Relaxed structures: Co2Al2Si

In Co2Al2Si, every Al atom was replaced by Zn, Ge or Sn. Each began in the structure of Co2Al2Si, and the atoms and the lattice relaxed within its symmetry.

Co2Al2Si (P-3m1), relaxed in WC (GPAW):
{"group": "P-3m1", "cell": {"a": 3.871, "c": 4.921}, "sites": [["Al", "2d", "1/3", "2/3", 0.643], ["Co", "2d", "1/3", "2/3", 0.1382], ["Si", "1a", 0, 0, 0]]}

Co2Al2Si (P-3m1), relaxed in r2SCAN-L (VASP):
{"group": "P-3m1", "cell": {"a": 3.867, "c": 4.907}, "sites": [["Al", "2d", "1/3", "2/3", 0.6435], ["Co", "2d", "1/3", "2/3", 0.1393], ["Si", "1a", 0, 0, 0]]}

Co2Al2Si (P-3m1), relaxed in MS2 (VASP):
{"group": "P-3m1", "cell": {"a": 3.852, "c": 4.903}, "sites": [["Al", "2d", "1/3", "2/3", 0.6436], ["Co", "2d", "1/3", "2/3", 0.1367], ["Si", "1a", 0, 0, 0]]}

Co2Al2Si (P-3m1), relaxed in HISS (our DFT code):
{"group": "P-3m1", "cell": {"a": 3.815, "c": 4.868}, "sites": [["Al", "2d", "1/3", "2/3", 0.6476], ["Co", "2d", "1/3", "2/3", 0.1376], ["Si", "1a", 0, 0, 0]]}

Co2Al2Si (P-3m1), relaxed in LDA (CP2K):
{"group": "P-3m1", "cell": {"a": 3.822, "c": 4.849}, "sites": [["Al", "2d", "1/3", "2/3", 0.6435], ["Co", "2d", "1/3", "2/3", 0.1383], ["Si", "1a", 0, 0, 0]]}

Co2Zn2Si (P-3m1), relaxed in PBEsol (our DFT code):
{"group": "P-3m1", "cell": {"a": 3.833, "c": 4.949}, "sites": [["Co", "2d", "1/3", "2/3", 0.1199], ["Si", "1a", 0, 0, 0], ["Zn", "2d", "1/3", "2/3", 0.6235]]}

Co2Zn2Si (P-3m1), relaxed in WC (GPAW):
{"group": "P-3m1", "cell": {"a": 3.847, "c": 4.96}, "sites": [["Co", "2d", "1/3", "2/3", 0.1206], ["Si", "1a", 0, 0, 0], ["Zn", "2d", "1/3", "2/3", 0.6231]]}

Co2Zn2Si (P-3m1), relaxed in r2SCAN-L (VASP):
{"group": "P-3m1", "cell": {"a": 3.861, "c": 5.005}, "sites": [["Co", "2d", "1/3", "2/3", 0.1197], ["Si", "1a", 0, 0, 0], ["Zn", "2d", "1/3", "2/3", 0.6236]]}

Co2Zn2Si (P-3m1), relaxed in MS2 (VASP):
{"group": "P-3m1", "cell": {"a": 3.83, "c": 4.94}, "sites": [["Co", "2d", "1/3", "2/3", 0.1198], ["Si", "1a", 0, 0, 0], ["Zn", "2d", "1/3", "2/3", 0.6249]]}

Co2Zn2Si (P-3m1), relaxed in HSE06 (our DFT code):
{"group": "P-3m1", "cell": {"a": 3.833, "c": 5.001}, "sites": [["Co", "2d", "1/3", "2/3", 0.1157], ["Si", "1a", 0, 0, 0], ["Zn", "2d", "1/3", "2/3", 0.6246]]}

Co2Zn2Si (P-3m1), relaxed in HISS (our DFT code):
{"group": "P-3m1", "cell": {"a": 3.806, "c": 4.972}, "sites": [["Co", "2d", "1/3", "2/3", 0.1159], ["Si", "1a", 0, 0, 0], ["Zn", "2d", "1/3", "2/3", 0.6255]]}

Co2Zn2Si (P-3m1), relaxed in LDA (CP2K):
{"group": "P-3m1", "cell": {"a": 3.8, "c": 4.904}, "sites": [["Co", "2d", "1/3", "2/3", 0.1214], ["Si", "1a", 0, 0, 0], ["Zn", "2d", "1/3", "2/3", 0.6239]]}

Co2Ge2Si (P-3m1), relaxed in PBEsol (our DFT code):
{"group": "P-3m1", "cell": {"a": 3.92, "c": 4.819}, "sites": [["Co", "2d", "1/3", "2/3", 0.1494], ["Ge", "2d", "1/3", "2/3", 0.6488], ["Si", "1a", 0, 0, 0]]}

Co2Ge2Si (P-3m1), relaxed in WC (GPAW):
{"group": "P-3m1", "cell": {"a": 3.935, "c": 4.844}, "sites": [["Co", "2d", "1/3", "2/3", 0.1497], ["Ge", "2d", "1/3", "2/3", 0.6486], ["Si", "1a", 0, 0, 0]]}

Co2Ge2Si (P-3m1), relaxed in r2SCAN-L (VASP):
{"group": "P-3m1", "cell": {"a": 3.94, "c": 4.866}, "sites": [["Co", "2d", "1/3", "2/3", 0.1494], ["Ge", "2d", "1/3", "2/3", 0.6486], ["Si", "1a", 0, 0, 0]]}

Co2Ge2Si (P-3m1), relaxed in MS2 (VASP):
{"group": "P-3m1", "cell": {"a": 3.917, "c": 4.808}, "sites": [["Co", "2d", "1/3", "2/3", 0.1498], ["Ge", "2d", "1/3", "2/3", 0.6494], ["Si", "1a", 0, 0, 0]]}

Co2Ge2Si (P-3m1), relaxed in HSE06 (our DFT code):
{"group": "P-3m1", "cell": {"a": 3.921, "c": 4.738}, "sites": [["Co", "2d", "1/3", "2/3", 0.1483], ["Ge", "2d", "1/3", "2/3", 0.6496], ["Si", "1a", 0, 0, 0]]}

Co2Ge2Si (P-3m1), relaxed in HISS (our DFT code):
{"group": "P-3m1", "cell": {"a": 3.89, "c": 4.693}, "sites": [["Co", "2d", "1/3", "2/3", 0.1483], ["Ge", "2d", "1/3", "2/3", 0.6497], ["Si", "1a", 0, 0, 0]]}

Co2Ge2Si (P-3m1), relaxed in LDA (CP2K):
{"group": "P-3m1", "cell": {"a": 3.885, "c": 4.775}, "sites": [["Co", "2d", "1/3", "2/3", 0.1494], ["Ge", "2d", "1/3", "2/3", 0.6484], ["Si", "1a", 0, 0, 0]]}

Co2Sn2Si (P-3m1), unstable to distortion according to a learned potential, relaxed in PBEsol (our DFT code) (doubtful: two programs disagree under PBEsol):
{"group": "P-3m1", "cell": {"a": 3.837, "c": 6.619}, "sites": [["Co", "2d", "1/3", "2/3", 0.1007], ["Si", "1a", 0, 0, 0], ["Sn", "2d", "1/3", "2/3", 0.6866]]}

Co2Sn2Si (P-3m1), unstable to distortion according to a learned potential, relaxed in WC (GPAW):
{"group": "P-3m1", "cell": {"a": 3.85, "c": 6.613}, "sites": [["Co", "2d", "1/3", "2/3", 0.1023], ["Si", "1a", 0, 0, 0], ["Sn", "2d", "1/3", "2/3", 0.6861]]}

Co2Sn2Si (P-3m1), unstable to distortion according to a learned potential, relaxed in r2SCAN-L (VASP):
{"group": "P-3m1", "cell": {"a": 3.855, "c": 6.917}, "sites": [["Co", "2d", "1/3", "2/3", 0.0947], ["Si", "1a", 0, 0, 0], ["Sn", "2d", "1/3", "2/3", 0.6965]]}

Co2Sn2Si (P-3m1), unstable to distortion according to a learned potential, relaxed in MS2 (VASP):
{"group": "P-3m1", "cell": {"a": 3.83, "c": 6.522}, "sites": [["Co", "2d", "1/3", "2/3", 0.1041], ["Si", "1a", 0, 0, 0], ["Sn", "2d", "1/3", "2/3", 0.6841]]}

Co2Sn2Si (P-3m1), unstable to distortion according to a learned potential, relaxed in HSE06 (our DFT code):
{"group": "P-3m1", "cell": {"a": 3.836, "c": 6.488}, "sites": [["Co", "2d", "1/3", "2/3", 0.1057], ["Si", "1a", 0, 0, 0], ["Sn", "2d", "1/3", "2/3", 0.6859]]}

Co2Sn2Si (P-3m1), unstable to distortion according to a learned potential, relaxed in HISS (our DFT code):
{"group": "P-3m1", "cell": {"a": 3.828, "c": 6.289}, "sites": [["Co", "2d", "1/3", "2/3", 0.11], ["Si", "1a", 0, 0, 0], ["Sn", "2d", "1/3", "2/3", 0.6824]]}

Co2Sn2Si (P-3m1), unstable to distortion according to a learned potential, relaxed in LDA (CP2K):
{"group": "P-3m1", "cell": {"a": 3.801, "c": 6.623}, "sites": [["Co", "2d", "1/3", "2/3", 0.0992], ["Si", "1a", 0, 0, 0], ["Sn", "2d", "1/3", "2/3", 0.6874]]}

Co2Zn2Si (P-3m1), held on the lattice of Co2Al2Si, relaxed in r2SCAN (our DFT code):
{"group": "P-3m1", "cell": {"a": 3.861, "c": 4.906}, "sites": [["Co", "2d", "1/3", "2/3", 0.1185], ["Si", "1a", 0, 0, 0], ["Zn", "2d", "1/3", "2/3", 0.6227]]}

Co2Zn2Si (P-3m1), held on the lattice of Co2Al2Si, relaxed in PBEsol (our DFT code):
{"group": "P-3m1", "cell": {"a": 3.857, "c": 4.908}, "sites": [["Co", "2d", "1/3", "2/3", 0.1189], ["Si", "1a", 0, 0, 0], ["Zn", "2d", "1/3", "2/3", 0.6227]]}

Co2Zn2Si (P-3m1), held on the lattice of Co2Al2Si, relaxed in WC (GPAW):
{"group": "P-3m1", "cell": {"a": 3.871, "c": 4.921}, "sites": [["Co", "2d", "1/3", "2/3", 0.1197], ["Si", "1a", 0, 0, 0], ["Zn", "2d", "1/3", "2/3", 0.6224]]}

Co2Zn2Si (P-3m1), held on the lattice of Co2Al2Si, relaxed in r2SCAN-L (VASP):
{"group": "P-3m1", "cell": {"a": 3.867, "c": 4.907}, "sites": [["Co", "2d", "1/3", "2/3", 0.1198], ["Si", "1a", 0, 0, 0], ["Zn", "2d", "1/3", "2/3", 0.6229]]}

Co2Zn2Si (P-3m1), held on the lattice of Co2Al2Si, relaxed in MS2 (VASP):
{"group": "P-3m1", "cell": {"a": 3.852, "c": 4.903}, "sites": [["Co", "2d", "1/3", "2/3", 0.1191], ["Si", "1a", 0, 0, 0], ["Zn", "2d", "1/3", "2/3", 0.6245]]}

Co2Zn2Si (P-3m1), held on the lattice of Co2Al2Si, relaxed in HSE06 (our DFT code):
{"group": "P-3m1", "cell": {"a": 3.839, "c": 4.893}, "sites": [["Co", "2d", "1/3", "2/3", 0.1161], ["Si", "1a", 0, 0, 0], ["Zn", "2d", "1/3", "2/3", 0.6231]]}

Co2Zn2Si (P-3m1), held on the lattice of Co2Al2Si, relaxed in HISS (our DFT code):
{"group": "P-3m1", "cell": {"a": 3.815, "c": 4.868}, "sites": [["Co", "2d", "1/3", "2/3", 0.1162], ["Si", "1a", 0, 0, 0], ["Zn", "2d", "1/3", "2/3", 0.624]]}

Co2Zn2Si (P-3m1), held on the lattice of Co2Al2Si, relaxed in LDA (CP2K):
{"group": "P-3m1", "cell": {"a": 3.822, "c": 4.849}, "sites": [["Co", "2d", "1/3", "2/3", 0.1206], ["Si", "1a", 0, 0, 0], ["Zn", "2d", "1/3", "2/3", 0.6232]]}
